Computed properties of Hf2MoIn (P4/mmm)

The starting structure is a calculated one from the Open Quantum Materials Database.

How was it computed?
Structure relaxed by r2SCAN in the program VASP. Also run on that structure: the hybrid HSE06 (VASP) and RPA@r2SCAN (VASP). Relaxed separately: PBEsol (VASP).

Computing times, on virtual CPUs of a shared Intel Xeon server
Method | k-points | One run
r2SCAN (VASP) | 11×11×6 | not given
r2SCAN (GPAW) | 11×11×6 | 2.7 min on 2 CPUs
PBEsol (VASP) | 11×11×6 | not given
OFR2 (VASP) | 11×11×6 | not given
revTPSS (VASP) | 11×11×6 | not given
HSE06 (VASP) | 10×10×6 | not given
HSE12s (VASP) | 10×10×6 | not given
RPA@r2SCAN (VASP) | n/a | not given
PBEsol+DMFT (w2dynamics) | 14×14×8 | not given
One run is the wall time to compute the 4-atom cell from scratch, at fixed geometry with those k-points, plus any analysis of its bands, orbitals and charges, which differs between methods. HSE06 (VASP) takes its exact exchange from every second k-point along each axis. The RPA's time for a cell covers about twenty starts of its program, on the primitive cell and several k-meshes, which count as one run. DMFT's k-points and times are for primitive cells, which can have fewer atoms, and one run covers its bands and all the iterations of its loop.

The RPA's numerical error is about 5 meV per atom in a crystal with a clear gap and 15 in one without, or at times three times that, so it doesn't resolve smaller differences. The Fermi velocity is from interpolated bands, which at times puts it 10 to 20% too low. HSE06 tends to make a metal's bands too wide and its moments too large, so a GGA is often nearer to measurement. The density of states is a broadened average over interpolated bands, and can be 20% or more from the value at the Fermi level itself.

Where are the atoms?
The crystal is tetragonal, P4/mmm (No. 123), with a = 3.447 Å, c = 6.697 Å. Its sites are Mo 1c (1/2, 1/2, 0); In 1d (1/2, 1/2, 1/2); Hf 2g (0, 0, 0.224).

What does the calculation predict?
Property | Method and value
Formation energy (eV/atom) | r2SCAN gives −0.282, PBEsol gives −0.247, RPA@r2SCAN gives −0.218
Volume per atom (Å³) | r2SCAN gives 19.89, PBEsol gives 19.39
Bulk modulus (GPa) | r2SCAN gives 133, PBEsol gives 135
Density of states at E_F (states/eV per atom) | r2SCAN gives 0.50, HSE06 gives 0.35, PBEsol gives 0.56
Shear modulus (GPa) | r2SCAN gives 61, PBEsol gives 59
Debye temperature from elasticity (K) | r2SCAN gives 278, PBEsol gives 274
Highest phonon at Γ (cm⁻¹) | PBEsol gives 196
Mean Fermi velocity (10⁵ m/s) | r2SCAN gives 4.5, HSE06 gives 6.1, PBEsol gives 4.3

It has no band gap in r2SCAN, and the states at the Fermi level are mainly Hf d and Mo d. It has none in HSE06 or HSE12s either. Dynamical mean-field theory (PBEsol+DMFT in w2dynamics; U = 3.2 eV and J = 0.53 eV on Mo d) describes the paramagnet at 600 K. Such results depend on U and J. The paramagnet is a Fermi liquid. It has a mass enhancement of 1.0 and no large unscreened d moment.

What is known of its stability?
At 0 K, PBEsol finds no imaginary vibration at the zone centre.